Crystal record: BaSrZn4Bi4 (Pmmn)

BaSrZn4Bi4 was modelled from BaZn2Bi2 (I4/mmm) by making a 2 + 2 superlattice of Ba and Sr (100) planes (on the ordered crystal's own axes).

Structure relaxed by r2SCAN in the program VASP. Relaxed separately: PBEsol (GPAW) and the machine-learned potential PET-OMat-S.

Computing times, on virtual CPUs of a shared AMD EPYC server
Method | k-points | One run
r2SCAN (VASP) | 7×4×3 | not given
r2SCAN (GPAW) | 7×4×3 | 35 min on 8 CPUs
PBEsol (GPAW) | 7×4×3 | 11 min on 8 CPUs
PET-OMat-S | n/a | under 1 s on 1 CPU
One run is the wall time to compute the 20-atom cell from scratch, at fixed geometry with those k-points, plus any analysis of its bands, orbitals and charges, which differs between methods.

The density of states is a broadened average over interpolated bands, and can be 20% or more from the value at the Fermi level itself. A review of the runs doubts the density of states from r2SCAN (VASP) and PBEsol (GPAW), as the k-mesh, or the interpolation on it, may be too coarse.

Orthorhombic, Pmmn (No. 59, origin choice 1), with a = 4.972 Å, b = 10.915 Å, c = 10.271 Å
Zn 4e (0, 0.3896, 0.8747), 4e (0, 0.3895, 0.3754)
Sr 2a (0, 0, 0.8760)
Ba 2a (0, 0, 0.3747)
Bi 4e (0, 0.2535, 0.1223), 4e (0, 0.2492, 0.6283)

Method | Formation energy (eV/atom) | Volume per atom (Å³) | Density of states within 0.4 eV of E_F (states/eV per atom)
r2SCAN | −0.396 | 27.87 | 0.27
PBEsol | −0.350 | 26.89 | 0.30
PET-OMat-S | −0.326 | 28.79 | n/a

It has no band gap in r2SCAN.

At 0 K, PET-OMat-S finds a vibration that is very soft or unstable.